Relaxed structures: FeTe

In a sheet of FeTe, every Te atom was replaced by S or Se. Each began in the structure of FeTe, and the atoms and the in-plane lattice relaxed within its symmetry.

A sheet of FeTe, spin-polarized, relaxed in PBEsol (VASP):
4
Lattice="3.553 0 0 0 3.553 0 0 0 16.6575" pbc="T T F"
Te 0 1.776 6.509
Fe 0 0 8.329
Fe 1.776 1.776 8.329
Te 1.776 0 10.149

A sheet of FeTe, spin-polarized, relaxed in r2SCAN (VASP) (doubtful):
4
Lattice="3.5898 0 0 0 3.5898 0 0 0 16.6575" pbc="T T F"
Te 0 1.795 6.408
Fe 0 0 8.329
Fe 1.795 1.795 8.329
Te 1.795 0 10.25

A sheet of FeS, relaxed in PBE (GPAW):
4
Lattice="3.6008 0 0 0 3.6008 0 0 0 16.3228" pbc="T T F"
S 0 1.8 6.933
Fe 0 0 8.161
Fe 1.8 1.8 8.161
S 1.8 0 9.39

A sheet of FeS, relaxed in r2SCAN (VASP):
4
Lattice="3.5617 0 0 0 3.5617 0 0 0 16.3228" pbc="T T F"
S 0 1.781 6.954
Fe 0 0 8.161
Fe 1.781 1.781 8.161
S 1.781 0 9.369

A sheet of FeSe, relaxed in PBE (GPAW) (doubtful):
4
Lattice="3.683 0 0 0 3.683 0 0 0 16.4572" pbc="T T F"
Se 0 1.842 6.832
Fe 0 0 8.229
Fe 1.842 1.842 8.229
Se 1.842 0 9.625

A sheet of FeSe, relaxed in r2SCAN (VASP) (doubtful):
4
Lattice="3.6521 0 0 0 3.6521 0 0 0 16.4572" pbc="T T F"
Se 0 1.826 6.86
Fe 0 0 8.229
Fe 1.826 1.826 8.229
Se 1.826 0 9.597
